Relaxed structures: Ta4CrFe3

The Cr and Fe atoms of Ta4CrFe3 were arranged in different patterns on the sites that they share. All patterns used one cell of 16 atoms with 8 of these sites, and the atoms and the lattice relaxed.

Ta4CrFe3 (P4/mmm), spin-polarized, relaxed in PBEsol (VASP):
{"group": "P4/mmm", "cell": {"a": 3.038, "c": 12.089}, "sites": [["Cr", "1c", 0.5, 0.5, 0], ["Fe", "1d", 0.5, 0.5, 0.5], ["Fe", "2h", 0.5, 0.5, 0.2524], ["Ta", "2g", 0, 0, 0.1244], ["Ta", "2g", 0, 0, 0.375]]}

Ta4CrFe3 (I4/mmm), I4/mmm order with 50% unlike pairs, spin-polarized, relaxed in r2SCAN (VASP) (doubtful):
{"group": "I4/mmm", "cell": {"a": 4.314, "c": 24.626}, "sites": [["Cr", "4e", 0, 0, 0.188], ["Fe", "4e", 0, 0, 0.0635], ["Fe", "4e", 0, 0, 0.3121], ["Fe", "4e", 0, 0, 0.4363], ["Ta", "4c", 0, 0.5, 0], ["Ta", "4d", 0, 0.5, 0.25], ["Ta", "8g", 0, 0.5, 0.1256]]}

Ta4CrFe3 (I4/mmm), I4/mmm order with 42% unlike pairs, spin-polarized, relaxed in PBEsol (VASP):
{"group": "I4/mmm", "cell": {"a": 4.282, "c": 24.296}, "sites": [["Cr", "4e", 0, 0, 0.4367], ["Fe", "4e", 0, 0, 0.0628], ["Fe", "4e", 0, 0, 0.1879], ["Fe", "4e", 0, 0, 0.3122], ["Ta", "4c", 0, 0.5, 0], ["Ta", "4d", 0, 0.5, 0.25], ["Ta", "8g", 0, 0.5, 0.1252]]}

Ta4CrFe3 (I4/mmm), I4/mmm order with 42% unlike pairs, spin-polarized, relaxed in r2SCAN (VASP) (doubtful):
{"group": "I4/mmm", "cell": {"a": 4.321, "c": 24.59}, "sites": [["Cr", "4e", 0, 0, 0.4368], ["Fe", "4e", 0, 0, 0.0627], ["Fe", "4e", 0, 0, 0.1879], ["Fe", "4e", 0, 0, 0.3123], ["Ta", "4c", 0, 0.5, 0], ["Ta", "4d", 0, 0.5, 0.25], ["Ta", "8g", 0, 0.5, 0.1248]]}
